Mn4BO7 (P63)

The starting structure is that of Mn4SiO7 (P63), with Si replaced by B.

VASP relaxed the atoms and the lattice in PBE+U, with PBE PAW potentials (B, O, Mn_pv), a 520 eV cutoff, Gaussian smearing of 0.05 eV, U = 3.9 eV on Mn d and 3×3×5 k-points along the computed cell's own vectors. r2SCAN was run once at that geometry, with no U, from the same starting spins. The spins are collinear and spin–orbit coupling is left out, so no moment has an orbital part. An atom's moment is the part within a sphere round it, so the atoms' moments needn't add up to the cell's. In a test, such moments on V to Ni lay typically 0.2 to 0.4 μB from measured ordered moments. In a test, a search of spin orders like the one below ended with antiparallel spins for three in four known antiferromagnets, and with parallel ones for seven in eight ferromagnets.

Computing times, on virtual CPUs of a shared Intel Xeon server
Method | k-points | Work | Runs | Total CPU time
PBE+U (VASP) | 3×3×5 | 1 cell of 24 atoms, relaxed | 5 | 85 min
r2SCAN (VASP) | 3×3×5 | 1 cell of 24 atoms, fixed geometry | 1 | 40 min
A total includes any relaxation, mostly from another method's geometry, and further runs for band edges, spin states, other properties or references, whose cells and meshes can differ.

In a metal, r2SCAN tends to overstate moments. The PBE+U formation energy is against the pure elements, each relaxed by the same method but with no U on Mn. It includes the fitted corrections of Wang et al. (2021) that the Materials Project uses: −0.687 eV for each O and −1.668 eV for each Mn. In a test on known compounds, such values lay typically 0.05 eV per atom from measured enthalpies, and over 0.18 in one case of ten. It doesn't show whether the crystal is stable against other compounds.

The crystal is hexagonal, P63 (No. 173), with a = 7.871 Å, c = 4.808 Å. These and the sites are of the conventional cell, and the computed one has 24 atoms.

Element | Site | Position | Spin moment in PBE+U (μB) | Spin moment in r2SCAN (μB)
B | 2b | 1/3, 2/3, 0.0698 | 0.03 | 0.04
O | 2b | 2/3, 1/3, 0.2677 | 0.04 | 0.09
O | 6c | 0.2142, 0.1538, 0.2244 | −0.04 | 0.03
O | 6c | 0.1440, 0.5091, 0.2059 | −0.06 | −0.01
Mn | 2a | 0, 0, 0.4746 | 3.28 | 2.75
Mn | 6c | 0.3098, 0.4209, 0.4963 | 4.46 | 4.30

Net spin moment of the 24-atom cell: PBE+U gives 34.00 μB, r2SCAN gives 32.81 μB
Formation energy: PBE+U gives −2.127 eV/atom
Volume: PBE+U gives 10.75 Å³ per atom

In PBE+U the state given has parallel spins, and no gap or one of under 0.1 eV. Its spins started with sizes of 5 μB on Mn. The crystal was first relaxed from a start with parallel spins, and two other patterns of signs were then tried at that geometry. The first state is the one given. The nearest other had antiparallel spins that cancel, and lay 23 meV per atom of Mn above it. An order that wasn't tried may lie lower. The relaxation kept the symmetry of the atoms and their starting spins. Any distortions of under 0.02 Å were then averaged out. r2SCAN reached another spin state than PBE+U did.